Cs2NaIrCl6 (Fm-3m)

Cs2NaIrCl6 was modelled from Rb2NaIrCl6 (Fm-3m) by replacing Rb by Cs.

Method
Our DFT code relaxed the cell in r2SCAN, with our DFT code's soft PAW datasets, plane waves to 500 eV, Gaussian smearing of 0.02 eV. That geometry also served for the hybrid HSE06 (VASP). A copy was also relaxed with PBEsol (our DFT code).

Computing times, on virtual CPUs of a shared AMD EPYC server
Method | k-points | One run
r2SCAN (our DFT code) | 4×4×4 | 22 s on 1 CPU
PBEsol (our DFT code) | 4×4×4 | 16 s on 1 CPU
HSE06 (VASP) | 2×2×2 | not given
HSE06+BSE (VASP) | 5×5×5 | not given
One run is the wall time to compute the 10-atom cell from scratch, at fixed geometry with those k-points, plus any analysis of its bands, orbitals and charges, which differs between methods. The time of a method with +BSE in its name includes its semilocal bands and screening, but not the run whose gap it borrows.

Spin-orbit coupling is left out of the properties listed below, though the crystal holds Ir.

Structure
The crystal is cubic (Fm-3m). Its primitive cell in JSON:
{"lattice_angstrom": [[0.0, 5.1571, 5.1571], [5.1571, 0.0, 5.1571], [5.1571, 5.1571, 0.0]], "species": ["Na", "Cl", "Cl", "Cl", "Cl", "Cl", "Cl", "Cs", "Cs", "Ir"], "fractional": [[0.0, 0.0, 0.0], [0.7297, 0.2703, 0.2703], [0.2703, 0.7297, 0.7297], [0.2703, 0.7297, 0.2703], [0.7297, 0.2703, 0.7297], [0.2703, 0.2703, 0.7297], [0.7297, 0.7297, 0.2703], [0.25, 0.25, 0.25], [0.75, 0.75, 0.75], [0.5, 0.5, 0.5]]}

Stability
At 0 K, r2SCAN finds no imaginary vibration at the zone centre.

Properties
Property | Method and value
Band gap (eV) | r2SCAN gives 1.93, HSE06 gives 3.11, PBEsol gives 1.45
Formation energy (eV/atom) | r2SCAN gives −1.667, PBEsol gives −1.455
Volume per atom (Å³) | r2SCAN gives 27.43, PBEsol gives 26.63
Mean static permittivity | r2SCAN gives 6.2, PBEsol gives 7.0
Bulk modulus (GPa) | PBEsol gives 24

In r2SCAN the gap is direct; the valence edge is mainly Ir d and Cl p. Excitons were added by the Bethe-Salpeter equation (HSE06+BSE, in VASP), on r2SCAN bands moved rigidly to the gap of HSE06. In tests, such excitons' binding energies lay 10 to 90% above those of published calculations. The ions are held still. In a polar crystal their screening weakens the real binding, at times severalfold if it is well under 1 eV. In HSE06+BSE, the lowest direct exciton's binding energy is 2.46 eV. The binding energy counts from the smallest direct gap, and that exciton is dark or weak.